Computed properties of KB2SbO6 (R-3)

The starting structure is a calculated one from the Alexandria database (agm004973001).

How was it computed?
Structure relaxed by r2SCAN in our DFT code. Also run on that structure: the hybrid HSE06 (VASP). Relaxed separately: PBEsol (our DFT code) and the machine-learned potential SevenNet-l3i5.

Computing times, on virtual CPUs of a shared AMD EPYC server
Method | k-points | One run
r2SCAN (our DFT code) | 6×6×6 | 45 s on 1 CPU
PBEsol (our DFT code) | 6×6×6 | 27 s on 1 CPU
r2SCAN+D3(BJ) (our DFT code) | 6×6×6 | 54 s on 1 CPU
TASK (VASP) | 6×6×6 | not given
HSE06 (VASP) | 3×3×3 | not given
DD-r2SCANH (our DFT code) | 3×3×3 | 58 s on 1 CPU
HSE06+BSE (VASP) | 6×6×6 | not given
SevenNet-l3i5 | n/a | under 1 s on 1 CPU
One run is the wall time to compute the 10-atom cell from scratch, at fixed geometry with those k-points, plus any analysis of its bands, orbitals and charges, which differs between methods. One run of DD-r2SCANH (our DFT code) leaves out the run for its permittivity. The time of a method with +BSE in its name includes its semilocal bands and screening, but not the run whose gap it borrows.

Spin-orbit coupling is left out of the properties listed below, though the crystal holds Sb.

What does the calculation predict?
Band gap (eV): r2SCAN gives 4.34, HSE06 gives 5.45, PBEsol gives 3.54
Formation energy (eV/atom): r2SCAN gives −2.216, PBEsol gives −2.091, SevenNet-l3i5 gives −2.051
Volume per atom (Å³): r2SCAN gives 12.57, PBEsol gives 12.62, SevenNet-l3i5 gives 13.03
Mean static permittivity: r2SCAN gives 6.3, PBEsol gives 6.8
Bulk modulus (GPa): PBEsol gives 61, SevenNet-l3i5 gives 56
Harmonic-mean electron mass (m_e): r2SCAN gives 0.805, PBEsol gives 0.834

In r2SCAN the gap is indirect; the valence edge is mainly O p. The hybrid DD-r2SCANH in our DFT code disagrees on the band gap, giving 7.78 eV. Excitons were added by the Bethe-Salpeter equation (HSE06+BSE, in VASP), on r2SCAN bands moved rigidly to the gap of HSE06. In tests, such excitons' binding energies lay 10 to 90% above those of published calculations. The ions are held still. In a polar crystal their screening weakens the real binding, at times severalfold if it is well under 1 eV. The equation's k-mesh and limited bands can put its refractive index 5% off, or 10% near the absorption edge. HSE06's gap is often 1 to 3 eV too narrow in a wide-gap crystal, and about 1 eV in a thin film, which puts the excitons too low by as much, and an index up to 15% too high. In HSE06+BSE, the lowest direct exciton's binding energy is 1.57 eV, the lowest bright exciton's energy is 4.62 eV and the mean refractive index at 589 nm is 1.74. The binding energy counts from the smallest direct gap, and that exciton is dark or weak.

What is known of its stability?
At 0 K, r2SCAN finds no imaginary vibration at the zone centre.

Where are the atoms?
data_KB2SbO6
_symmetry_space_group_name_H-M 'R-3'
_symmetry_Int_Tables_number 148
_cell_length_a 4.886
_cell_length_b 4.886
_cell_length_c 18.234
_cell_angle_alpha 90
_cell_angle_beta 90
_cell_angle_gamma 120
loop_
_atom_site_label
_atom_site_fract_x
_atom_site_fract_y
_atom_site_fract_z
B1 0 0 0.2261
O1 0.0536 0.304 0.2296
K1 0 0 0
Sb1 0 0 0.5

K has 6 O at 2.73 Å; B has 3 O at 1.37 Å; Sb has 6 O at 1.98 Å.